Relaxed structures: ZrTa2NbN4

One point defect at a time was put into ZrTa2NbN4: N vacancy (next to 3 Nb and 3 Ta); Nb vacancy; H interstitial. The perfect cell has 32 atoms. Its lattice was held, and the atoms relaxed.

ZrTa2NbN4 (P-6m2), relaxed in r2SCAN:
{"group": "P-6m2", "cell": {"a": 3.002, "c": 11.187}, "sites": [["N", "2i", "2/3", "1/3", 0.1324], ["N", "2i", "2/3", "1/3", 0.3748], ["Nb", "1b", 0, 0, 0.5], ["Ta", "2h", "1/3", "2/3", 0.2503], ["Zr", "1a", 0, 0, 0]]}

ZrTa2NbN4 (P-6m2), relaxed in PBEsol:
{"group": "P-6m2", "cell": {"a": 2.992, "c": 11.059}, "sites": [["N", "2i", "2/3", "1/3", 0.1322], ["N", "2i", "2/3", "1/3", 0.3751], ["Nb", "1b", 0, 0, 0.5], ["Ta", "2h", "1/3", "2/3", 0.2505], ["Zr", "1a", 0, 0, 0]]}

ZrTa2NbN4 (P-6m2), relaxed in r2SCAN+D3(BJ)-ATM:
{"group": "P-6m2", "cell": {"a": 2.997, "c": 11.164}, "sites": [["N", "2i", "2/3", "1/3", 0.1323], ["N", "2i", "2/3", "1/3", 0.3748], ["Nb", "1b", 0, 0, 0.5], ["Ta", "2h", "1/3", "2/3", 0.2504], ["Zr", "1a", 0, 0, 0]]}

A neutral N vacancy (next to 3 Nb and 3 Ta) in ZrTa2NbN4 (P-6m2), 32-atom cell, relaxed in r2SCAN:
{"group": "P3m1", "cell": {"a": 6.004, "c": 11.187}, "sites": [["N", "1a", 0, 0, 0.133], ["N", "1a", 0, 0, 0.3785], ["N", "1a", 0, 0, 0.8638], ["N", "3d", 0.0001, 0.5001, 0.1329], ["N", "3d", 0.0029, 0.5014, 0.867], ["N", "3d", 0.5001, 0.0003, 0.6247], ["N", "3d", 0.5015, 0.003, 0.3744], ["Nb", "1c", "2/3", "1/3", 0.5002], ["Nb", "3d", 0.1681, 0.3362, 0.5032], ["Ta", "1b", "1/3", "2/3", 0.2523], ["Ta", "1b", "1/3", "2/3", 0.7479], ["Ta", "3d", 0.3333, 0.1667, 0.2514], ["Ta", "3d", 0.3358, 0.1679, 0.7472], ["Zr", "1c", "2/3", "1/3", 0.9987], ["Zr", "3d", 0.1661, 0.3321, 0.9993]]}

A neutral N vacancy (next to 3 Nb and 3 Ta) in ZrTa2NbN4 (P-6m2), 32-atom cell, relaxed in PBEsol:
{"group": "P3m1", "cell": {"a": 5.984, "c": 11.059}, "sites": [["N", "1a", 0, 0, 0.1327], ["N", "1a", 0, 0, 0.3791], ["N", "1a", 0, 0, 0.8639], ["N", "3d", 0, 0.5, 0.1325], ["N", "3d", 0.0029, 0.5014, 0.8676], ["N", "3d", 0.5001, 0.0002, 0.6244], ["N", "3d", 0.5015, 0.003, 0.3746], ["Nb", "1c", "2/3", "1/3", 0.5006], ["Nb", "3d", 0.1681, 0.3362, 0.503], ["Ta", "1b", "1/3", "2/3", 0.2525], ["Ta", "1b", "1/3", "2/3", 0.7477], ["Ta", "3d", 0.3334, 0.1667, 0.2516], ["Ta", "3d", 0.3357, 0.1679, 0.7472], ["Zr", "1c", "2/3", "1/3", 0.9984], ["Zr", "3d", 0.1662, 0.3324, 0.9991]]}

A neutral N vacancy (next to 3 Nb and 3 Ta) in ZrTa2NbN4 (P-6m2), 32-atom cell, relaxed in r2SCAN+D3(BJ)-ATM:
{"group": "P3m1", "cell": {"a": 5.993, "c": 11.164}, "sites": [["N", "1a", 0, 0, 0.1329], ["N", "1a", 0, 0, 0.3786], ["N", "1a", 0, 0, 0.8639], ["N", "3d", 0.0001, 0.5001, 0.1328], ["N", "3d", 0.0029, 0.5014, 0.867], ["N", "3d", 0.5001, 0.0002, 0.6246], ["N", "3d", 0.5015, 0.0029, 0.3745], ["Nb", "1c", "2/3", "1/3", 0.5002], ["Nb", "3d", 0.168, 0.336, 0.5033], ["Ta", "1b", "1/3", "2/3", 0.2524], ["Ta", "1b", "1/3", "2/3", 0.7479], ["Ta", "3d", 0.3334, 0.1667, 0.2515], ["Ta", "3d", 0.3356, 0.1678, 0.7472], ["Zr", "1c", "2/3", "1/3", 0.9986], ["Zr", "3d", 0.1661, 0.3321, 0.9993]]}

A neutral Nb vacancy in ZrTa2NbN4 (P-6m2), 32-atom cell, relaxed in r2SCAN:
{"group": "P-6m2", "cell": {"a": 6.004, "c": 11.187}, "sites": [["N", "2g", 0, 0, 0.1363], ["N", "2g", 0, 0, 0.379], ["N", "6n", 0.0126, 0.5063, 0.3744], ["N", "6n", 0.5015, 0.0029, 0.1343], ["Nb", "3k", 0.1734, 0.3468, 0.5], ["Ta", "2h", "1/3", "2/3", 0.2503], ["Ta", "6n", 0.3354, 0.1677, 0.2564], ["Zr", "1e", "2/3", "1/3", 0], ["Zr", "3j", 0.1657, 0.3313, 0]]}

A neutral Nb vacancy in ZrTa2NbN4 (P-6m2), 32-atom cell, relaxed in PBEsol:
{"group": "P-6m2", "cell": {"a": 5.984, "c": 11.059}, "sites": [["N", "2h", "1/3", "2/3", 0.1359], ["N", "2h", "1/3", "2/3", 0.3788], ["N", "6n", 0.3301, 0.1651, 0.1338], ["N", "6n", 0.3449, 0.1724, 0.3744], ["Nb", "3k", 0.5057, 0.0113, 0.5], ["Ta", "2i", "2/3", "1/3", 0.2501], ["Ta", "6n", 0.1656, 0.3312, 0.2563], ["Zr", "1a", 0, 0, 0], ["Zr", "3j", 0.0018, 0.5009, 0]]}

A neutral Nb vacancy in ZrTa2NbN4 (P-6m2), 32-atom cell, relaxed in r2SCAN+D3(BJ)-ATM:
{"group": "P-6m2", "cell": {"a": 5.993, "c": 11.164}, "sites": [["N", "2h", "1/3", "2/3", 0.1362], ["N", "2h", "1/3", "2/3", 0.3791], ["N", "6n", 0.3304, 0.1652, 0.1342], ["N", "6n", 0.3456, 0.1728, 0.3746], ["Nb", "3k", 0.5066, 0.0132, 0.5], ["Ta", "2i", "2/3", "1/3", 0.2504], ["Ta", "6n", 0.1656, 0.3313, 0.2565], ["Zr", "1a", 0, 0, 0], ["Zr", "3j", 0.0021, 0.501, 0]]}

A neutral H interstitial in ZrTa2NbN4 (P-6m2), 32-atom cell, relaxed in r2SCAN:
{"group": "P-6m2", "cell": {"a": 6.004, "c": 11.187}, "sites": [["H", "1a", 0, 0, 0], ["N", "2i", "2/3", "1/3", 0.1321], ["N", "2i", "2/3", "1/3", 0.375], ["N", "6n", 0.1665, 0.333, 0.3755], ["N", "6n", 0.1674, 0.3348, 0.1336], ["Nb", "1d", "1/3", "2/3", 0.5], ["Nb", "3k", 0.3331, 0.1666, 0.5], ["Ta", "2g", 0, 0, 0.2518], ["Ta", "6n", 0.002, 0.501, 0.2513], ["Zr", "1c", "1/3", "2/3", 0], ["Zr", "3j", 0.3394, 0.1697, 0]]}

A neutral H interstitial in ZrTa2NbN4 (P-6m2), 32-atom cell, relaxed in PBEsol:
{"group": "P-6m2", "cell": {"a": 5.984, "c": 11.059}, "sites": [["H", "1a", 0, 0, 0], ["N", "2i", "2/3", "1/3", 0.1324], ["N", "2i", "2/3", "1/3", 0.3754], ["N", "6n", 0.1665, 0.333, 0.3757], ["N", "6n", 0.1673, 0.3347, 0.1332], ["Nb", "1d", "1/3", "2/3", 0.5], ["Nb", "3k", 0.3332, 0.1666, 0.5], ["Ta", "2g", 0, 0, 0.2519], ["Ta", "6n", 0.0016, 0.5008, 0.2515], ["Zr", "1c", "1/3", "2/3", 0], ["Zr", "3j", 0.3394, 0.1697, 0]]}

A neutral H interstitial in ZrTa2NbN4 (P-6m2), 32-atom cell, relaxed in r2SCAN+D3(BJ)-ATM:
{"group": "P-6m2", "cell": {"a": 5.993, "c": 11.164}, "sites": [["H", "1a", 0, 0, 0], ["N", "2i", "2/3", "1/3", 0.132], ["N", "2i", "2/3", "1/3", 0.3751], ["N", "6n", 0.1665, 0.333, 0.3755], ["N", "6n", 0.1674, 0.3348, 0.1335], ["Nb", "1d", "1/3", "2/3", 0.5], ["Nb", "3k", 0.3331, 0.1666, 0.5], ["Ta", "2g", 0, 0, 0.2517], ["Ta", "6n", 0.0019, 0.501, 0.2513], ["Zr", "1c", "1/3", "2/3", 0], ["Zr", "3j", 0.3394, 0.1697, 0]]}
